Relaxed structures: HfTiS2Se2

In HfTiS2Se2, one Se atom in 8 (next to 1 Hf and 2 Ti) was replaced by As or Bi. All runs used one cell of 24 atoms, in which the atoms and the lattice relaxed.

As substituting for Se (next to 1 Hf and 2 Ti) in HfTiS2Se2 (Pm), 1 in 8, relaxed in PBE+D3(BJ) (GPAW):
24
Lattice="-5.7147 0 -6.1163 5.7803 0 -6.1816 5.7475 -7.0926 -0.0327" pbc="T T T"
Se 4.264 -5.319 -11.397
Se 7.409 -7.074 -10.351
Se 1.65 -3.542 -10.316
Hf 5.755 -5.319 -9.214
Hf 0.041 -1.766 -9.165
S 4.325 -3.546 -8.193
S -1.422 0 -8.161
S 1.473 -5.319 -7.088
S 7.185 -5.319 -7.143
S 1.448 -1.767 -7.099
Ti 5.775 -7.052 -6.199
Ti 5.775 -3.587 -6.199
Ti 0.065 -3.529 -6.194
As 4.182 -5.319 -5.227
Se -1.519 -1.773 -5.187
Se 4.228 -1.773 -5.22
Se 1.628 -3.565 -4.169
Se 1.617 -0.005 -4.167
Hf 5.766 -5.319 -3.052
Hf 0.008 -1.78 -3.016
S 4.312 -3.544 -2.034
S -1.435 -0.002 -2.001
S 1.416 -1.78 -0.95
Ti 0.032 -0.017 -0.045

Bi substituting for Se (next to 1 Hf and 2 Ti) in HfTiS2Se2 (Pm), 1 in 8, relaxed in PBE+D3(BJ) (GPAW):
24
Lattice="-5.9023 0 -6.1055 6.0072 0 -6.2065 5.9548 -7.0433 -0.0505" pbc="T T T"
Se 4.452 -5.282 -11.394
Se 7.636 -7.042 -10.371
Se 1.731 -3.515 -10.315
Hf 5.991 -5.282 -9.245
Hf 0.05 -1.772 -9.196
S 4.579 -3.522 -8.18
S -1.376 0 -8.13
S 7.45 -5.282 -7.156
S 1.512 -1.819 -7.138
S 1.499 -5.282 -7.039
Ti 6.173 -3.443 -6.28
Ti 0.031 -3.532 -6.195
Ti 0.218 -0.079 -6.23
Bi 4.035 -5.282 -5.267
Se 4.421 -1.82 -5.252
Se -1.534 -1.701 -5.202
Se 1.629 -3.523 -4.165
Se 1.678 -0.007 -4.159
Hf 6.086 -5.282 -3
Hf -0.003 -1.749 -3.04
S 4.507 -7.022 -2.084
S 4.507 -3.543 -2.084
S 1.46 -1.703 -0.982
Ti 5.933 -7.033 -0.089
